Cu2Ge4SbAs5 (Cm)

This crystal was built from CuGe2As3 (Imm2) by replacing 16.7% of the As by Sb in an ordered pattern.

Method
The DFT code relaxed the cell in r2SCAN, with the DFT code's soft PAW datasets, plane waves to 500 eV, Gaussian smearing of 0.1 eV. A copy was also relaxed with the hybrid HSE06, PBEsol and the machine-learned potential PET-OMat-S.

Computing times, on virtual CPUs of a shared AMD EPYC server
Method | k-points | One run
r2SCAN | 6×6×5 | 1.9 min on 2 CPUs
PBEsol | 6×6×5 | 2.3 min on 1 CPU
HSE06 | 6×6×5 | 1.9 min on 12 CPUs
PET-OMat-S | n/a | under 1 s on 1 CPU
One run is the wall time to compute the 12-atom cell from scratch, at fixed geometry with those k-points, plus any analysis of its bands, orbitals and charges, which differs between methods.

HSE06 tends to make a metal's bands too wide and its moments too large, so a GGA is often nearer to measurement. The density of states is a broadened average over interpolated bands, and can be 20% or more from the value at the Fermi level itself.

Properties
Property | r2SCAN | HSE06 | PBEsol | PET-OMat-S
Formation energy (eV/atom) | −0.021 | −0.032 | 0.029 | 0.005
Volume per atom (Å³) | 22.97 | 23.03 | 22.80 | 23.89
Bulk modulus (GPa) | n/a | n/a | 68 | 57
Density of states within 0.4 eV of E_F (states/eV per atom) | 0.16 | 0.11 | 0.19 | n/a
Shear modulus (GPa) | n/a | n/a | 31 | 25
Debye temperature from elasticity (K) | n/a | n/a | 279 | 249

It has no band gap in r2SCAN. It has none in HSE06 either.

Stability
At 0 K, r2SCAN finds no imaginary vibration at the zone centre. Its r2SCAN energy of mixing from CuGe2As3 and CuGe2Sb3 in the Imm2 structure is +20 meV/atom.

Structure
data_Cu2Ge4SbAs5
_symmetry_space_group_name_H-M 'Cm'
_symmetry_Int_Tables_number 8
_cell_length_a 6.977
_cell_length_b 12.032
_cell_length_c 6.977
_cell_angle_alpha 90
_cell_angle_beta 109.76
_cell_angle_gamma 90
loop_
_atom_site_label
_atom_site_fract_x
_atom_site_fract_y
_atom_site_fract_z
Cu1 0.9756 0 0.9904
Cu2 0.5066 0 0.5252
Ge1 0.4915 0.3363 0.5082
Ge2 0.4935 0.1723 0.0077
Sb1 0.3541 0 0.1453
As1 0.8637 0 0.6352
As2 0.3711 0.3414 0.1256
As3 0.3759 0.1629 0.6285